Al6Ga2P7Sb (Cm)

This crystal was built from Ga8P7Sb (Cm; itself made from GaP by substitution) by replacing 75% of the Ga by Al in an ordered pattern.

We optimised the atoms and lattice with plane-wave PBE in VASP, keeping the symmetry. We then ran the hybrid HSE06@PBE (GPAW) and LDA (GPAW) on the result. For comparison we relaxed it with the machine-learned potential SevenNet-0.

Computing times, on virtual CPUs of a shared server
Method | k-points | One run
PBE (VASP) | 6×4×6 | not given
LDA (GPAW) | 6×4×6 | 14 min on 4 CPUs
HSE06@PBE (GPAW) | 4×2×4 | 13 min on 4 CPUs
SevenNet-0 | n/a | under 1 s on 1 CPU
One run is the wall time to compute the 16-atom cell from scratch, at fixed geometry with those k-points, plus any analysis of its bands, orbitals and charges, which differs between methods.

The formation energy's elemental references include orthorhombic P.

Band gap (eV): PBE gives 0.59, HSE06@PBE gives 1.25, LDA gives 0.50
Formation energy (eV/atom): PBE gives −0.484, SevenNet-0 gives −0.518
Volume per atom (Å³): PBE gives 21.88, SevenNet-0 gives 21.69
Bulk modulus (GPa): SevenNet-0 gives 78
Harmonic-mean electron mass (m_e): PBE gives 0.257
Harmonic-mean hole mass (m_e): PBE gives 0.29

In PBE the gap is direct; the valence edge is mainly Sb p.

At 0 K, SevenNet-0 finds no imaginary vibration in a supercell of 64 atoms.

The crystal is monoclinic (Cm). Its primitive cell in fractional coordinates:
a, b, c = 3.947, 6.831, 13.567 Å; α, β, γ = 104.56°, 98.36°, 90°
P 0.7212 0.0507 0.4423
P 0.0939 0.7616 0.1877
P 0.2224 0.559 0.4448
P 0.4668 0.7926 0.9337
P 0.8424 0.5106 0.6848
P 0.9652 0.3021 0.9305
P 0.3446 0.0098 0.6892
Ga 0.6283 0.9449 0.2566
Ga 0.8734 0.2103 0.7467
Al 0.9999 0.6647 0.9998
Al 0.1312 0.4876 0.2624
Al 0.4905 0.155 0.981
Al 0.374 0.7033 0.7479
Al 0.7499 0.4158 0.4999
Al 0.2526 0.9199 0.5051
Sb 0.5918 0.26 0.1835